Relaxed structures: SnSi2Ge3

One point defect at a time was put into SnSi2Ge3: Ge-on-Si antisite (site 3 of 4); Sn interstitial; H interstitial. The perfect cell has 36 atoms. Its lattice was held, and the atoms relaxed.

SnSi2Ge3 (Cm), relaxed in PBEsol:
{"group": "Cm", "cell": {"a": 13.384, "b": 4.048, "c": 11.468, "beta": 115.15}, "sites": [["Ge", "2a", 0.0005, 0.5, 0.3542], ["Ge", "2a", 0.0099, 0.5, 0.8931], ["Ge", "2a", 0.1624, 0, 0.728], ["Ge", "2a", 0.1707, 0, 0.205], ["Ge", "2a", 0.3182, 0.5, 0.5256], ["Ge", "2a", 0.3366, 0.5, 0.0432], ["Si", "2a", 0.0034, 0, 0.0071], ["Si", "2a", 0.1646, 0.5, 0.3198], ["Si", "2a", 0.1687, 0.5, 0.8467], ["Si", "2a", 0.3328, 0, 0.1599], ["Sn", "2a", 0.3323, 0, 0.6723], ["Sn", "2a", 0.5, 0.5, 0.4951]]}

A neutral Ge-on-Si antisite (site 3 of 4) in SnSi2Ge3 (Cm), 36-atom cell, relaxed in PBEsol:
36
Lattice="6.6918 -6.0721 -0.0021 6.6918 6.0721 -0.0021 -4.87 0 10.3824" pbc="T T T"
Si 6.706 -2.026 0.064
Si 0.006 0 0.071
Si 6.706 2.026 0.064
Ge 4.3 -2.021 0.445
Ge 10.985 0 0.443
Ge 4.3 2.021 0.445
Si 3.683 -4.043 1.653
Si 3.666 0 1.654
Si 3.683 4.043 1.653
Ge 7.989 -2.058 2.105
Ge 1.279 0 2.123
Ge 7.989 2.058 2.105
Si 7.337 -4.055 3.316
Ge 7.337 0 3.314
Si 7.337 4.055 3.316
Ge 4.975 -4.046 3.673
Ge 4.928 0 3.688
Ge 4.975 4.046 3.673
Sn 4.269 -2.033 5.145
Sn -2.397 0 5.144
Sn 4.269 2.033 5.145
Ge 1.69 -2.029 5.458
Ge 8.415 0 5.489
Ge 1.69 2.029 5.458
Sn 7.86 -2.026 6.985
Sn 1.181 0 6.98
Sn 7.86 2.026 6.985
Ge 5.316 -2.024 7.557
Ge -1.362 0 7.56
Ge 5.316 2.024 7.557
Si -1.865 -2.022 8.791
Si 4.826 0 8.788
Si -1.865 2.022 8.791
Ge 2.476 -4.049 9.27
Ge 2.48 0 9.272
Ge 2.476 4.049 9.27

A neutral Sn interstitial in SnSi2Ge3 (Cm), 36-atom cell, relaxed in PBEsol:
37
Lattice="6.6918 -6.0721 -0.0021 6.6918 6.0721 -0.0021 -4.87 0 10.3824" pbc="T T T"
Si 6.753 -1.972 0.08
Si 0.061 0.069 0.116
Si 6.761 2.067 0.107
Ge 4.369 -1.982 0.425
Ge 11.058 0.056 0.467
Ge 4.361 2.061 0.474
Si 3.758 -3.985 1.621
Si 10.428 -1.971 1.629
Si 3.729 0.019 1.613
Ge 8.053 -1.975 2.082
Ge 1.37 -0.007 2.125
Ge 8.087 2.144 2.095
Si 7.363 0.125 3.145
Si 0.674 -1.985 3.294
Si 0.751 2.019 3.259
Ge 5.03 -3.957 3.637
Ge 4.969 -0.001 3.645
Ge 5.022 4.057 3.635
Ge 6.626 -1.935 4.581
Sn -2.11 0.044 5.145
Sn 4.379 2.05 5.156
Sn 4.008 -2.014 5.282
Ge 1.434 -1.925 5.539
Sn 8.546 0.143 5.453
Ge 1.786 2.069 5.457
Sn 1.136 -3.925 7.149
Sn 1.224 0.134 7.081
Sn 1.281 4.057 7.142
Ge 5.346 -1.988 7.607
Ge -1.318 0.068 7.642
Ge 5.283 2.06 7.621
Si -1.826 -1.97 8.811
Si 4.891 0.033 8.84
Si -1.816 2.08 8.846
Ge 2.545 -3.988 9.349
Ge 2.562 0.05 9.342
Ge 2.559 4.104 9.417

A neutral H interstitial in SnSi2Ge3 (Cm), 36-atom cell, relaxed in PBEsol:
37
Lattice="6.6918 -6.0721 -0.0021 6.6918 6.0721 -0.0021 -4.87 0 10.3824" pbc="T T T"
Si 6.686 -2.02 0.08
Si -0.01 0.008 0.08
Si 6.689 2.036 0.086
Ge 4.29 2.042 0.447
Ge 4.281 -1.998 0.476
Ge 10.974 0.027 0.48
Si 10.371 -2.019 1.644
Si 3.629 0.032 1.63
Si 3.655 -4.017 1.673
Ge 8.002 -2.053 2.105
Ge 1.248 -0.001 2.141
Ge 7.963 2.029 2.133
Si 7.302 -4.039 3.3
Si 7.409 -0.039 3.275
Si 7.332 4.044 3.332
Ge 5.041 -0.168 3.542
Ge 4.944 -3.96 3.687
Ge 4.967 4.139 3.657
H 5.041 1.236 4.333
Sn 4.269 -5.994 5.155
Sn 4.244 -1.975 5.218
Ge 8.375 -0.014 5.449
Sn 4.079 2.481 5.446
Ge 1.661 -2.012 5.477
Ge 1.555 1.987 5.48
Sn 7.844 -2.015 7.001
Sn 1.139 -0.026 7.042
Sn 7.86 2.013 6.974
Ge 5.305 -1.996 7.612
Ge -1.41 0.018 7.584
Ge 5.344 2.045 7.676
Si 4.804 -4.03 8.805
Si -1.882 -1.989 8.836
Si 4.803 0.01 8.839
Ge 2.453 -4.041 9.28
Ge 2.46 0.012 9.312
Ge 2.457 4.054 9.293
